Relaxed structures: MgCd2S2Se

Films of MgCd2S2Se with (11-20) faces were cut to different thicknesses. Each has the bulk's composition, and bare surfaces. Indices refer to the conventional cell of the ordered crystal (P3m1). The in-plane lattice was held at the bulk's, and all atoms relaxed.

The (11-20) surface of MgCd2S2Se (P3m1), 4.2 Å film, relaxed in PBE (VASP):
12
Lattice="10.2749 0 0 0 7.2934 0 0 0 15.1054" pbc="T T F"
Se 5.943 6.218 6.259
S 9.227 1.465 6.373
S 2.416 3.805 6.35
Mg 7.029 1 7.212
Cd 0.101 3.521 7.217
Cd 3.539 5.872 7.203
Cd 3.539 2.225 7.902
Mg 7.029 4.646 7.894
Cd 0.101 7.167 7.888
S 9.227 5.112 8.733
S 2.416 0.158 8.755
Se 5.943 2.571 8.846

The (11-20) surface of MgCd2S2Se (P3m1), 6.3 Å film, relaxed in PBE (VASP):
18
Lattice="10.2749 0 0 0 7.2934 0 0 0 17.2109" pbc="T T F"
Se 6.066 6.085 6.34
S 9.354 1.247 6.39
S 2.519 3.679 6.383
Mg 7.017 1.069 6.832
Cd 0.097 3.456 6.874
Cd 3.537 5.896 6.891
S 2.43 0.13 8.605
Cd 10.107 0.163 8.605
Cd 3.25 2.593 8.605
Se 5.959 2.57 8.605
Mg 6.821 5.037 8.605
S 9.295 4.99 8.605
Cd 0.097 3.456 10.337
Cd 3.537 5.896 10.32
Mg 7.017 1.069 10.379
S 9.354 1.247 10.821
S 2.519 3.679 10.828
Se 6.066 6.085 10.87

The (11-20) surface of MgCd2S2Se (P3m1), 8.4 Å film, relaxed in PBE (VASP):
24
Lattice="10.2749 0 0 0 7.2934 0 0 0 19.3163" pbc="T T F"
Se 6.061 6.083 6.282
S 9.351 1.265 6.357
S 2.509 3.693 6.356
Mg 7.05 1.01 6.952
Cd 0.121 3.429 7
Cd 3.578 5.855 7.011
Cd 10.176 0.082 8.436
Cd 3.31 2.515 8.449
Mg 6.861 4.964 8.448
S 2.464 0.087 8.683
Se 5.992 2.528 8.691
S 9.314 4.956 8.689
S 9.314 1.309 10.627
S 2.464 3.734 10.633
Se 5.992 6.175 10.625
Mg 6.861 1.317 10.868
Cd 10.176 3.729 10.88
Cd 3.31 6.162 10.867
Cd 3.578 2.209 12.305
Cd 0.121 7.076 12.316
Mg 7.05 4.657 12.364
S 2.509 0.047 12.96
Se 6.061 2.437 13.035
S 9.351 4.911 12.959
